Relaxed structures from a DFT study of S on F's site in MgF2 (P42/mnm)

They can include metastable forms and reference structures, such as a clean host or a free molecule. Learned potentials proposed many of the starting structures, and made any amorphous part.

A periodic cell (F127Mg64S, charge +1), relaxed in r2SCAN:
192
Lattice="-9.2388 -9.2388 0 9.2388 -9.2388 0 0 -9.2388 12.1788" pbc="T T T"
F -6.015 -10.637 0.02
Mg 9.063 -9.296 0.043
F 1.389 -7.859 0.001
F -1.439 -6.005 0.028
F 3.212 -6.024 0.002
Mg -0.004 -4.617 0.004
F -3.155 -3.183 0.027
F 1.386 -3.209 -0.001
S 1.417 -16.716 0.553
F 0.804 -15.199 1.127
Mg 3.539 -15.914 1.446
Mg -2.373 -16.185 1.522
F -3.715 -14.76 1.513
F -0.805 -13.068 1.519
F 3.738 -12.982 1.505
F -5.523 -12.936 1.516
Mg -6.95 -11.557 1.532
Mg -2.237 -11.635 1.521
Mg 2.304 -11.573 1.51
F -8.386 -10.184 1.52
F -3.616 -10.247 1.528
F 0.904 -10.196 1.516
F 5.516 -10.163 1.526
F -5.299 -8.473 1.54
F -0.911 -8.377 1.515
F 3.685 -8.359 1.516
Mg -2.266 -6.981 1.523
Mg 2.303 -6.939 1.514
F -3.92 -5.695 1.531
F 0.891 -5.545 1.516
F -0.916 -3.708 1.524
F -1.081 -17.663 1.577
Mg 6.961 -11.513 1.553
F -1.372 -15.296 3.024
Mg -4.623 -13.86 3.036
F 1.423 -12.565 3.011
F -7.84 -12.477 3.043
F -3.163 -12.505 3.045
F 6.039 -12.456 3.031
F -6.012 -10.662 3.045
F -1.353 -10.706 3.043
F 3.209 -10.691 3.038
Mg 0.009 -9.265 3.044
Mg 4.596 -9.253 3.045
F -3.208 -7.867 3.038
F 1.39 -7.856 3.026
F -1.444 -6.008 3.019
F 3.218 -6.023 3.025
Mg -0.007 -4.623 3.036
Mg -0.002 -18.471 3.089
F -3.282 -17.057 3.056
F 3.236 -15.168 3.136
Mg 4.633 -13.747 3.133
F 7.847 -10.648 3.071
Mg -4.534 -9.371 3.093
Mg -0.042 -13.877 3.151
F 1.311 -17.113 3.295
F 3.768 -17.574 4.542
F -3.692 -14.761 4.548
F -5.515 -12.937 4.548
F -0.914 -8.34 4.547
Mg 2.307 -6.932 4.538
F 0.894 -5.547 4.54
F 0.875 -19.443 4.602
F -0.983 -17.615 4.609
Mg -2.327 -16.191 4.573
Mg 2.301 -16.206 4.609
F 0.926 -14.751 4.603
F 5.532 -14.754 4.569
F -0.902 -12.957 4.614
F 8.314 -12.959 4.551
F 3.707 -12.918 4.62
Mg -6.94 -11.559 4.569
Mg -2.285 -11.571 4.586
Mg 2.291 -11.557 4.584
Mg 6.941 -11.536 4.588
F -3.667 -10.186 4.613
F 0.906 -10.171 4.558
F 5.513 -10.165 4.559
F 3.681 -8.353 4.558
Mg -2.311 -6.933 4.572
F -6.01 -15.251 6.045
F -1.414 -19.881 6.107
Mg -0.007 -18.483 6.102
Mg 4.621 -18.474 6.104
F -3.252 -17.072 6.097
F 1.397 -17.091 6.146
F -1.387 -15.273 6.081
F 3.225 -15.272 6.107
Mg 0.01 -13.875 6.138
Mg 4.613 -13.868 6.125
Mg -4.605 -13.85 6.061
F -7.831 -12.482 6.084
F -3.195 -12.46 6.098
F 1.388 -12.453 6.106
F 6.003 -12.462 6.082
F -6.021 -10.626 6.072
F -1.37 -10.638 6.09
F 3.203 -10.635 6.097
Mg 0.007 -9.232 6.089
Mg 4.607 -9.245 6.084
F -3.215 -7.84 6.086
F 1.398 -7.838 6.059
F -1.402 -6.024 6.081
Mg -0.005 -4.622 6.057
F -0.929 -22.189 7.569
Mg -2.33 -20.785 7.604
Mg 2.31 -20.778 7.589
F -3.731 -19.384 7.617
F 0.899 -19.398 7.619
F -5.545 -17.562 7.604
F -0.93 -17.576 7.625
F 3.715 -17.565 7.618
Mg -6.924 -16.155 7.55
Mg -2.311 -16.172 7.603
Mg 2.311 -16.177 7.638
Mg 6.927 -16.169 7.608
F -8.331 -14.774 7.569
F -3.679 -14.751 7.575
F 0.928 -14.764 7.643
F 5.525 -14.772 7.627
F -5.51 -12.922 7.571
F -0.9 -12.946 7.631
F 3.691 -12.946 7.628
Mg -2.278 -11.525 7.604
Mg 2.302 -11.536 7.626
F -3.693 -10.143 7.614
F 0.923 -10.12 7.625
F -0.897 -8.314 7.613
F -5.962 -15.214 9.033
Mg -0.012 -23.089 9.051
F -3.235 -21.702 9.119
F 1.399 -21.7 9.104
F -1.408 -19.881 9.121
F 3.203 -19.858 9.111
Mg -4.639 -18.456 9.124
Mg -0.011 -18.482 9.131
Mg 4.615 -18.484 9.132
F 6.01 -17.085 9.123
F -7.81 -17.033 9.121
F -3.251 -17.05 9.146
F -1.38 -15.27 9.122
F 7.837 -15.262 9.131
Mg 0.008 -13.857 9.149
Mg 4.6 -13.855 9.141
Mg -4.57 -13.817 9.063
F -3.189 -12.428 9.109
F -1.358 -10.619 9.143
Mg 0.023 -9.197 9.145
F 1.388 -17.087 9.153
F 3.212 -15.26 9.155
F 1.381 -12.427 9.16
F 3.2 -10.609 9.157
Mg -6.846 -16.043 10.532
F 0.925 -23.951 10.569
F -0.926 -22.175 10.568
F 3.769 -22.089 10.56
Mg -2.313 -20.798 10.623
Mg 2.298 -20.782 10.618
F -3.692 -19.403 10.612
Mg -2.296 -16.15 10.64
Mg 6.885 -16.172 10.635
F -3.62 -14.673 10.608
Mg -2.294 -11.541 10.62
F 0.897 -19.41 10.654
F 5.526 -19.403 10.654
F -5.537 -17.557 10.723
F -0.932 -17.584 10.674
F 3.696 -17.587 10.66
F 8.293 -17.569 10.667
Mg 2.302 -16.179 10.665
F 0.899 -14.777 10.674
F 5.507 -14.766 10.652
F -0.915 -12.954 10.662
F 3.705 -12.923 10.666
Mg 2.294 -11.526 10.671
F 0.929 -10.053 10.735
F -5.812 -15.057 11.927
Mg -0.075 -23.073 12.035
F -1.453 -24.491 12.147
Mg 4.707 -22.905 12.059
F 1.417 -21.774 12.167
F -3.173 -21.737 12.166
F -1.366 -19.944 12.168
F 3.218 -19.925 12.171
Mg -4.516 -18.609 12.162
Mg 0.006 -18.506 12.171
Mg 4.602 -18.496 12.174
F -3.235 -17.075 12.174
F 5.985 -17.086 12.164
Mg 4.606 -13.857 12.173
F -1.439 -10.679 12.162

A periodic cell (F127Mg64S, charge +1), relaxed in r2SCAN:
192
Lattice="-9.2388 -9.2388 0 9.2388 -9.2388 0 0 -9.2388 12.1788" pbc="T T T"
Mg -4.656 -13.811 0.012
F -3.21 -12.469 0
F 1.408 -12.504 0.003
F -5.985 -10.647 0.03
Mg 4.59 -9.296 -0.001
Mg -4.577 -9.246 0.001
Mg 8.041 -8.908 0.04
F 6.222 -7.987 0.023
F -6.059 -6.081 0
F -1.392 -6.022 0
Mg 0.016 -4.629 0.005
F -3.251 -3.264 0.009
F 0.914 -14.923 1.47
F -3.746 -14.731 1.504
F -0.889 -13.024 1.504
F 3.695 -12.997 1.523
F -5.547 -12.934 1.527
Mg -2.28 -11.573 1.518
Mg 2.312 -11.575 1.52
F -3.671 -10.165 1.519
F 0.926 -10.171 1.508
F 5.568 -10.155 1.507
F -5.45 -8.323 1.544
F -0.897 -8.343 1.507
F 3.754 -8.325 1.496
Mg -2.295 -6.944 1.517
Mg 2.323 -6.934 1.513
F -3.734 -5.566 1.526
F 0.93 -5.535 1.511
F -0.902 -3.739 1.529
Mg 2.469 -16.154 1.645
Mg -2.37 -16.03 1.64
Mg -6.967 -11.551 1.563
Mg 6.917 -11.638 1.564
F -8.43 -10.355 1.744
F -1.06 -17.486 1.785
F -3.198 -12.473 3.036
F 1.42 -12.498 3.032
F -1.367 -10.669 3.031
F 3.237 -10.654 3.023
Mg 0.013 -9.247 3.02
F -3.201 -7.853 3.041
F 1.422 -7.856 3.018
F -1.394 -6.02 3.027
F 3.234 -6.02 3.029
Mg 0.021 -4.637 3.049
Mg 0.019 -18.527 3.099
F 1.442 -17.099 3.053
F -3.283 -17.017 3.082
F -1.418 -15.201 3.108
F 3.248 -15.242 3.134
Mg 0.032 -13.886 3.054
Mg 4.636 -13.861 3.065
Mg -4.641 -13.827 3.064
F -7.777 -12.546 3.098
F 6.007 -12.481 3.07
F -5.991 -10.65 3.061
F 7.774 -10.639 3.065
Mg -4.577 -9.276 3.06
Mg 4.628 -9.244 3.051
F 0.924 -10.161 4.537
F -0.901 -8.333 4.533
Mg -2.299 -6.928 4.545
Mg 2.321 -6.935 4.537
F 0.92 -19.402 4.628
F -0.901 -17.568 4.599
F 3.726 -17.585 4.568
Mg -2.307 -16.172 4.612
Mg 2.316 -16.202 4.618
F -3.698 -14.755 4.567
F 0.929 -14.789 4.575
F 5.54 -14.766 4.578
F -5.503 -12.932 4.589
F -0.87 -12.949 4.568
F 3.712 -12.941 4.572
F 8.336 -12.946 4.556
Mg -6.915 -11.551 4.579
Mg -2.281 -11.566 4.561
Mg 2.319 -11.551 4.563
Mg 6.928 -11.553 4.59
F -3.673 -10.164 4.58
F 5.524 -10.153 4.571
F 3.704 -8.345 4.563
F 0.908 -5.559 4.566
F -5.995 -15.255 6.046
Mg 0.012 -9.239 6.036
F -1.404 -19.877 6.104
Mg -0.001 -18.485 6.121
F -3.215 -17.081 6.114
F 1.395 -17.081 6.122
F -1.378 -15.26 6.111
F 3.227 -15.262 6.112
Mg -4.595 -13.85 6.09
Mg 0.021 -13.864 6.097
Mg 4.61 -13.847 6.087
F -7.822 -12.464 6.098
F -3.186 -12.459 6.092
F 1.407 -12.451 6.097
F 6.012 -12.455 6.101
F -5.995 -10.644 6.1
F -1.367 -10.646 6.081
F 3.216 -10.636 6.094
Mg -4.601 -9.252 6.09
Mg 4.623 -9.243 6.088
F 1.409 -7.85 6.051
F -3.229 -7.831 6.058
F -1.398 -6.007 6.061
Mg 0.01 -4.613 6.069
Mg -6.913 -16.16 7.53
F -0.948 -8.317 7.53
F -0.904 -22.184 7.595
Mg -2.305 -20.791 7.617
Mg 2.325 -20.785 7.609
F -3.71 -19.401 7.613
F 0.923 -19.394 7.632
F -5.522 -17.57 7.607
F -0.9 -17.572 7.638
F 3.699 -17.59 7.603
Mg -2.289 -16.168 7.627
Mg 2.316 -16.175 7.63
Mg 6.905 -16.143 7.551
F -8.32 -14.766 7.584
F -3.68 -14.764 7.603
F 0.943 -14.746 7.637
F 5.527 -14.738 7.598
F -5.507 -12.936 7.604
F -0.885 -12.947 7.619
F 3.685 -12.939 7.625
Mg -2.272 -11.544 7.6
Mg 2.303 -11.53 7.618
F -3.66 -10.13 7.63
F 0.909 -10.122 7.604
F -7.847 -17.047 9.034
F -5.98 -15.231 9.025
Mg -0.045 -9.164 9.022
Mg 0.012 -23.085 9.097
F -3.212 -21.71 9.14
F 1.408 -21.701 9.127
F -1.386 -19.895 9.143
Mg -4.591 -18.48 9.122
Mg 0.013 -18.489 9.147
Mg 4.614 -18.474 9.123
F -3.2 -17.082 9.136
F 5.916 -16.985 9.071
F 3.24 -15.267 9.144
F -1.382 -15.25 9.144
F 7.833 -15.233 9.076
Mg 4.616 -13.852 9.113
Mg -4.592 -13.85 9.107
Mg 0.016 -13.848 9.146
F -3.212 -12.458 9.104
F 3.241 -19.891 9.153
F 1.419 -17.089 9.153
F 1.36 -12.354 9.202
F -1.31 -10.694 9.169
F 3.207 -10.616 9.162
F 8.023 -17.626 10.379
Mg -6.836 -16.082 10.507
Mg 6.85 -16.057 10.54
F 0.939 -24.001 10.616
F 3.701 -22.229 10.649
F -5.483 -17.541 10.626
F -3.721 -14.788 10.646
F 3.729 -12.955 10.641
Mg -2.347 -11.638 10.636
F -0.919 -22.238 10.656
Mg -2.295 -20.8 10.657
Mg 2.307 -20.817 10.652
F -3.702 -19.404 10.652
F 0.926 -19.408 10.663
F 5.57 -19.383 10.654
F -0.895 -17.577 10.661
F 3.757 -17.559 10.685
Mg -2.288 -16.172 10.655
Mg 2.321 -16.171 10.662
F 0.939 -14.755 10.657
F 5.496 -14.738 10.686
F -0.923 -12.979 10.671
Mg 2.405 -11.576 10.694
F 1.183 -9.768 10.813
S -8.105 -17.665 11.936
F 1.397 -12.43 12.145
F -1.382 -24.615 12.157
Mg 0.02 -23.141 12.155
F -1.371 -19.91 12.175
F 3.23 -19.925 12.175
Mg 0.013 -18.489 12.173
F -3.2 -17.083 12.168
F 1.425 -17.093 12.175
F 3.231 -15.253 12.177
Mg -4.634 -13.9 12.177
F -1.474 -10.735 12.167

A periodic cell (F51Mg26S, charge +1), relaxed in r2SCAN:
78
Lattice="9.2388 0 -3.0447 0 4.6194 -9.1341 4.6194 9.2388 0" pbc="T T T"
Mg 6.873 6.933 -10.614
F 10.211 8.383 -10.606
F 8.27 10.107 -10.62
Mg 11.475 11.427 -10.611
F 10.176 12.916 -10.646
F 8.086 5.36 -10.527
F 12.541 12.386 -9.171
F 7.89 12.459 -9.182
Mg 4.66 4.632 -9.131
F 5.987 6.065 -9.085
F 10.647 6.05 -9.054
F 3.244 7.822 -9.141
F 7.86 7.793 -9.131
Mg 4.64 9.249 -9.125
Mg 9.231 9.207 -9.107
F 10.609 10.621 -9.075
F 5.995 10.695 -9.086
Mg 9.188 4.699 -9.048
S 1.23 5.673 -8.901
F 1.229 4.195 -7.943
Mg 7.068 11.526 -7.665
F 5.555 3.722 -7.622
F 3.771 5.585 -7.577
Mg 6.936 6.941 -7.573
F 10.156 8.305 -7.586
F 5.552 8.355 -7.6
F 3.662 10.062 -7.597
F 8.326 10.09 -7.601
F 13 10.174 -7.611
Mg 11.574 11.543 -7.616
F 8.311 5.527 -7.543
Mg 11.551 6.92 -7.542
Mg 2.481 7.106 -7.44
F 6.006 10.758 -6.186
F 3.223 3.254 -6.143
F 7.811 3.252 -6.107
Mg 4.648 4.642 -6.088
Mg 9.246 4.553 -6.054
F 10.639 5.92 -6.076
F 6.038 6.027 -6.061
F 7.87 7.831 -6.063
Mg 9.267 9.219 -6.081
Mg 4.683 9.293 -6.074
F 10.569 10.689 -6.124
F 3.3 7.893 -5.93
F 12.791 10.194 -4.837
Mg 2.328 2.315 -4.617
Mg 6.86 2.378 -4.63
F 0.905 3.7 -4.585
F 5.512 3.731 -4.552
F 3.719 5.55 -4.576
Mg 11.486 6.797 -4.569
Mg 6.967 6.913 -4.557
F 10.168 8.277 -4.568
F 5.609 8.365 -4.586
F 8.367 10.155 -4.565
F 10.153 3.534 -4.481
F 8.343 5.463 -4.538
Mg 13.011 9.322 -3.21
F 6.182 1.249 -3.094
F 1.474 1.384 -3.068
F 3.246 3.269 -3.136
Mg 4.621 4.673 -3.059
F 6.027 6.02 -3.054
Mg 4.659 9.202 -3.082
Mg 9.263 9.174 -3.06
F 7.836 3.13 -3.027
Mg 9.197 4.563 -2.996
F 10.573 5.935 -3.037
F 12.355 7.636 -3.014
F 3.195 7.798 -2.992
F 7.836 7.835 -3.021
F 3.864 0.957 -1.577
Mg 2.502 2.335 -1.642
F 5.515 3.708 -1.543
F 3.694 5.476 -1.512
Mg 6.867 6.954 -1.525
F 5.337 8.224 -1.534

A periodic cell (F127Mg64S, charge +3), relaxed in r2SCAN:
192
Lattice="-9.2388 -9.2388 0 9.2388 -9.2388 0 0 -9.2388 12.1788" pbc="T T T"
F -1.375 -15.255 0.015
F -6.017 -10.604 0.034
Mg 4.601 -9.254 0.006
F 1.4 -7.869 0.008
F 6.045 -7.872 0.003
F -3.218 -7.831 0.025
F 3.221 -6.023 0.012
Mg 4.626 -4.632 0.003
F -3.238 -3.309 0.037
F -1.467 -1.47 0
S 2.072 -16.218 1.366
F -3.621 -10.263 1.419
F -0.869 -17.55 1.479
Mg -2.335 -16.171 1.52
F 1.007 -14.946 1.451
F -3.695 -14.76 1.532
F -0.808 -13.03 1.528
F 3.661 -12.977 1.474
F -5.517 -12.933 1.512
Mg -6.949 -11.579 1.506
Mg -2.228 -11.636 1.492
Mg 6.909 -11.581 1.521
Mg 2.273 -11.544 1.505
F 0.885 -10.198 1.525
F 5.512 -10.192 1.521
F -8.302 -10.073 1.5
F -0.89 -8.378 1.506
F 3.709 -8.353 1.53
Mg -2.163 -6.957 1.457
Mg 2.311 -6.943 1.512
F 0.883 -5.55 1.507
F -0.927 -3.725 1.521
F -3.952 -5.713 1.648
F -5.286 -8.417 1.651
F 1.32 -16.917 2.902
Mg 4.431 -16.181 2.901
Mg -0.072 -18.515 3.033
F -3.184 -17.109 3.039
F -1.358 -15.261 3.018
Mg -4.63 -13.857 3.038
F -7.869 -12.444 3.026
F -3.216 -12.427 3.045
F -6.038 -10.691 3.035
F -1.414 -10.663 3.044
F 3.24 -10.726 3.043
F 7.824 -10.65 3.018
Mg -4.466 -9.652 3.009
Mg 0.011 -9.265 3.04
Mg 4.62 -9.256 3.042
F -3.173 -7.933 3.023
F 1.39 -7.86 3.02
F -1.433 -6.03 3.014
F 3.209 -6.012 3.019
Mg 0.007 -4.625 3.028
Mg 4.486 -13.477 3.138
F 1.432 -12.538 3.059
F 6.045 -12.45 3.051
Mg -0.081 -13.787 3.172
F 3.139 -14.915 3.433
F 3.747 -17.402 4.306
F 5.425 -14.908 4.364
F 0.937 -19.325 4.516
F -0.858 -17.53 4.544
F -3.691 -14.753 4.537
F 8.326 -12.954 4.536
F -5.524 -12.923 4.55
F 3.705 -8.347 4.537
Mg 2.31 -6.938 4.521
F 0.882 -5.549 4.544
Mg -2.315 -16.165 4.568
F 0.794 -14.77 4.621
F -0.93 -12.913 4.641
Mg -6.961 -11.567 4.568
Mg -2.302 -11.554 4.614
Mg 2.276 -11.509 4.62
Mg 6.953 -11.538 4.585
F -3.703 -10.16 4.65
F 0.876 -10.176 4.554
F 5.521 -10.182 4.561
F -0.908 -8.349 4.552
Mg -2.201 -6.918 4.603
Mg 2.184 -16.068 4.718
F 3.757 -12.802 4.745
F 3.195 -19.805 6.04
F 5.991 -17.044 6.042
F -6.016 -15.252 6.02
F 1.395 -7.86 6.031
F 1.39 -21.678 6.075
F -1.392 -19.872 6.073
Mg -0.007 -18.482 6.102
Mg 4.626 -18.466 6.142
F -3.214 -17.094 6.068
F 1.421 -17.104 6.124
F -1.422 -15.247 6.093
F 7.812 -15.224 6.1
Mg -4.613 -13.855 6.066
F -3.217 -12.453 6.11
F 1.38 -12.468 6.109
F 6.063 -12.528 6.065
F -1.409 -10.624 6.112
F 3.166 -10.588 6.123
Mg 0.006 -9.254 6.096
Mg 4.611 -9.24 6.073
Mg 0.005 -4.606 6.065
F 3.221 -15.261 6.151
Mg 4.617 -13.861 6.164
Mg -0.05 -13.835 6.177
Mg -6.929 -16.174 7.497
F -0.905 -22.181 7.58
Mg -2.312 -20.794 7.599
Mg 2.31 -20.773 7.598
F -3.724 -19.409 7.582
F 0.906 -19.389 7.609
F -5.526 -17.552 7.597
F -0.912 -17.557 7.606
F 3.719 -17.552 7.623
Mg -2.327 -16.174 7.603
Mg 6.92 -16.179 7.63
F -8.333 -14.788 7.564
F -3.715 -14.77 7.588
F 0.9 -14.777 7.635
F 5.518 -14.794 7.632
F -5.524 -12.918 7.57
F 3.705 -12.941 7.648
Mg -2.313 -11.531 7.638
Mg 2.297 -11.549 7.636
F 0.887 -10.159 7.628
F -3.711 -10.138 7.629
F -0.919 -8.325 7.599
Mg 2.303 -16.17 7.688
F -0.923 -12.926 7.669
F -6.012 -15.222 8.999
Mg -0.003 -23.112 9.059
F -3.226 -21.706 9.114
F 1.413 -21.736 9.116
F -1.415 -19.867 9.11
F 3.22 -19.887 9.127
Mg -4.626 -18.488 9.094
Mg -0.014 -18.479 9.13
F -7.834 -17.078 9.062
F -3.25 -17.082 9.132
F -1.428 -15.25 9.136
F 7.845 -15.273 9.136
Mg -4.617 -13.842 9.081
F -3.237 -12.469 9.139
Mg -0.008 -9.235 9.126
Mg 4.615 -18.487 9.163
F 1.392 -17.09 9.166
F 6.042 -17.112 9.154
F 3.215 -15.253 9.174
Mg -0.004 -13.863 9.162
Mg 4.614 -13.859 9.164
F 1.388 -12.445 9.17
F -1.414 -10.618 9.189
F 3.204 -10.613 9.151
Mg -6.881 -16.113 10.416
F 0.879 -24.084 10.649
F -0.915 -22.18 10.553
F 3.671 -22.243 10.648
Mg -2.317 -20.788 10.614
Mg 2.302 -20.799 10.629
F -3.71 -19.386 10.62
F 0.902 -19.42 10.637
Mg -2.322 -16.177 10.624
F 5.505 -19.431 10.683
F -0.931 -17.581 10.674
F 3.71 -17.576 10.671
F -5.586 -17.546 10.709
F 8.419 -17.517 10.716
Mg 2.306 -16.177 10.683
Mg 6.927 -16.174 10.659
F -3.809 -14.834 10.677
F 0.899 -14.778 10.675
F 5.534 -14.783 10.667
F -0.929 -12.952 10.67
F 3.726 -12.925 10.686
Mg -2.356 -11.598 10.651
Mg 2.324 -11.536 10.663
F 0.956 -10.058 10.715
Mg -0.089 -23.037 12.041
F 2.999 -24.54 12.105
Mg -4.556 -18.529 12.133
Mg 4.586 -23.097 12.151
F -3.145 -21.762 12.157
F 1.391 -21.768 12.172
F -1.35 -19.948 12.155
F 3.195 -19.91 12.173
Mg 0.022 -18.515 12.152
F -1.449 -15.214 12.15
Mg 0.004 -13.85 12.17
F 1.372 -12.421 12.172
Mg -0.138 -9.379 12.177

A periodic cell (F51Mg26S, charge +3), relaxed in r2SCAN:
78
Lattice="9.2388 0 -3.0447 0 4.6194 -9.1341 4.6194 9.2388 0" pbc="T T T"
F 8.453 5.558 -10.886
F 10.106 13.001 -10.655
Mg 6.814 7.084 -10.628
F 10.124 8.233 -10.643
F 8.289 10.054 -10.575
Mg 11.472 11.554 -10.594
F 6.026 6.085 -9.153
F 5.814 10.945 -9.221
F 12.478 12.541 -9.178
Mg 4.65 4.696 -9.109
F 10.614 6.11 -9.051
F 3.108 7.774 -9.092
F 7.882 7.784 -9.138
Mg 4.522 9.158 -9.054
Mg 9.281 9.194 -9.08
F 10.605 10.671 -9.084
F 7.879 12.516 -9.092
Mg 9.265 4.664 -8.962
S 0.286 5.007 -9.005
F 5.549 3.808 -7.59
F 1.066 4.042 -7.551
F 8.272 5.532 -7.552
F 3.656 5.59 -7.615
Mg 6.935 6.973 -7.58
F 5.538 8.398 -7.606
F 3.658 10.149 -7.612
F 8.272 10.148 -7.644
F 12.934 10.24 -7.61
Mg 7 11.607 -7.602
Mg 11.52 11.623 -7.595
Mg 11.567 7.003 -7.511
F 10.199 8.394 -7.52
Mg 2.399 7.043 -7.41
F 3.238 3.306 -6.099
Mg 4.618 4.712 -6.082
F 10.58 6.041 -6.089
F 5.981 6.12 -6.062
F 7.85 7.885 -6.084
Mg 4.646 9.341 -6.074
Mg 9.191 9.332 -6.079
F 5.97 10.803 -6.144
F 7.852 3.195 -6.035
Mg 9.172 4.622 -6.032
F 3.261 7.934 -5.956
F 10.636 10.693 -6.049
Mg 2.327 2.408 -4.603
F 5.559 3.85 -4.55
Mg 6.915 7.013 -4.58
F 5.563 8.454 -4.552
F 10.101 8.455 -4.562
F 8.293 10.241 -4.559
Mg 6.842 2.397 -4.545
F 10.141 3.717 -4.502
F 0.922 3.763 -4.488
F 8.286 5.544 -4.499
F 3.724 5.641 -4.521
Mg 11.065 6.849 -4.459
F 8.547 1.09 -4.363
F 1.417 1.565 -3.05
F 3.274 3.316 -3.096
Mg 4.625 4.682 -3.068
F 12.281 7.614 -3.131
F 7.956 7.841 -3.125
Mg 4.684 9.456 -3.123
F 5.993 1.485 -2.999
F 7.767 3.241 -3.007
Mg 9.173 4.552 -2.983
Mg 9.212 9.355 -3.038
F 10.469 5.962 -2.89
F 5.863 6.245 -2.803
F 3.388 7.871 -2.76
F 5.844 8.528 -1.73
Mg 2.397 2.468 -1.635
Mg 7.28 7.019 -1.554
F 3.633 0.961 -1.48
F 5.454 3.833 -1.474
F 3.592 5.545 -1.465
Mg 4.521 7.231 -1.25

A periodic cell (F51Mg26S, charge +3), relaxed in r2SCAN:
78
Lattice="9.2388 0 -3.0447 0 4.6194 -9.1341 4.6194 9.2388 0" pbc="T T T"
F 8.413 5.51 -10.686
Mg 6.914 6.874 -10.696
F 9.853 8.237 -10.718
Mg 11.627 8.807 -10.679
F 8.354 10.243 -10.68
Mg 11.463 11.639 -10.691
F 10.012 12.959 -10.74
F 3.134 5.768 -9.807
F 3.155 8.247 -9.296
F 10.76 10.355 -9.328
Mg 4.67 4.52 -9.15
F 5.959 5.951 -9.174
F 7.702 7.841 -9.168
Mg 9.061 9.206 -9.154
Mg 4.819 9.289 -9.232
F 6.146 10.636 -9.16
F 12.283 12.453 -9.154
Mg 9.136 4.458 -9.141
F 7.842 12.493 -9.111
S 2.14 6.006 -7.929
F 8.367 5.543 -7.713
F 10.116 8.219 -7.744
F 5.49 3.629 -7.624
Mg 6.903 6.894 -7.647
F 5.465 8.291 -7.649
F 3.754 10.182 -7.623
F 8.423 10.198 -7.635
F 13.069 10.207 -7.622
Mg 6.98 11.531 -7.619
Mg 11.564 11.456 -7.603
F 5.386 12.753 -7.605
F 3.618 5.461 -7.493
F 1.587 5.873 -6.326
Mg 9.221 4.628 -6.161
F 10.745 5.931 -6.203
F 7.782 7.871 -6.168
Mg 9.266 9.165 -6.182
F 7.805 3.229 -6.125
F 3.223 3.277 -6.127
F 6.024 5.968 -6.145
F 3.22 8.022 -6.088
F 10.724 10.512 -6.106
F 6.137 10.608 -6.113
Mg 4.762 4.483 -5.992
Mg 4.799 9.254 -6.039
F 8.373 5.621 -4.661
Mg 11.575 6.819 -4.654
F 10.125 8.135 -4.704
Mg 6.968 2.241 -4.591
Mg 2.377 2.305 -4.614
F 0.895 3.66 -4.619
F 10.039 3.701 -4.561
F 3.813 5.588 -4.637
Mg 2.451 7.017 -4.558
Mg 6.943 6.959 -4.618
F 8.421 10.149 -4.638
F 8.478 0.964 -4.484
F 5.581 3.623 -4.524
F 5.556 8.32 -4.526
Mg 9.336 9.118 -3.277
F 3.29 3.313 -3.165
F 6.037 1.276 -3.055
F 7.752 3.205 -3.069
Mg 4.718 4.676 -3.088
Mg 9.019 4.654 -3.117
F 6.139 6.008 -3.078
F 12.287 7.814 -3.097
F 7.831 7.934 -3.067
F 1.554 1.437 -3.005
F 3.253 7.913 -3.023
Mg 13.738 9.033 -3.045
Mg 4.706 9.299 -3.02
F 10.732 5.778 -2.938
Mg 2.365 2.638 -1.667
F 5.509 3.637 -1.587
F 3.87 5.633 -1.579
Mg 6.957 6.993 -1.556
F 5.56 8.357 -1.468
